Computed properties of ZnZr2N (R3m)

ZnZr2N was modelled from MgZr2N (R3m) by replacing Mg by Zn.

Method
The geometry is from r2SCAN (our DFT code, 500 eV cutoff) under symmetry constraints. Values from PBEsol (our DFT code) follow a separate relaxation.

Computing times, on virtual CPUs of a shared AMD EPYC server
Method | k-points | One run
r2SCAN (our DFT code) | 13×13×13 | 89 s on 1 CPU
PBEsol (our DFT code) | 13×13×13 | 53 s on 1 CPU
rSCAN (VASP) | 13×13×13 | not given
HSE06 (our DFT code) | 11×11×11 | 67 s on 8 CPUs
One run is the wall time to compute the 4-atom cell from scratch, at fixed geometry with those k-points, plus any analysis of its bands, orbitals and charges, which differs between methods.

The plasma energy is the unscreened one, from the bands' slopes on the Fermi surface, which was sampled on a fine grid of its own, and not on the k-mesh. It is not the plasmon's energy, which is shifted by transitions between bands. Among metals that have been measured, Drude fits to optical data mostly come within 10% of such values for simple and noble metals. They are up to about 40% lower for transition metals and their compounds, and lower still for strongly correlated ones. The mean over directions is a root mean square. The product ρλ of resistivity and mean free path follows from the Fermi surface alone, which was sampled on a fine grid of its own, and not on the k-mesh. It assumes one mean free path λ for all electrons, and gives neither ρ nor λ by itself. The smaller it is, the less resistivity a thin film's or wire's surfaces add. As a guide to real films it is rough: among metals that have been measured, fits to resistivity against thickness match it for some, and are larger for most, at times tenfold. The mean over directions is a harmonic one.

Properties
Method | Formation energy (eV/atom) | Volume per atom (Å³) | Drude plasma energy (mean over directions), in eV | Resistivity times mean free path, ρλ (mean over directions), in 10⁻¹⁶ Ω m²
r2SCAN | −1.041 | 16.31 | 3.79 | 16.2
PBEsol | −1.035 | 15.90 | 3.73 | 14.6

It has no band gap in r2SCAN, and the states at the Fermi level are mainly Zr d. It has none in HSE06 either. VdW-DF2 in the program VASP disagrees on the volume per atom, giving 17.46 Å³.

Stability
At 0 K, the machine-learned potential PET-OMat-S finds no imaginary vibration in a supercell of 64 atoms.

Structure
Trigonal, R3m (No. 160, hexagonal axes), with a = 3.268 Å, c = 21.156 Å
N 3a (0, 0, 0.8315)
Zn 3a (0, 0, 0.0003)
Zr 3a (0, 0, 0.2255), 3a (0, 0, 0.4412)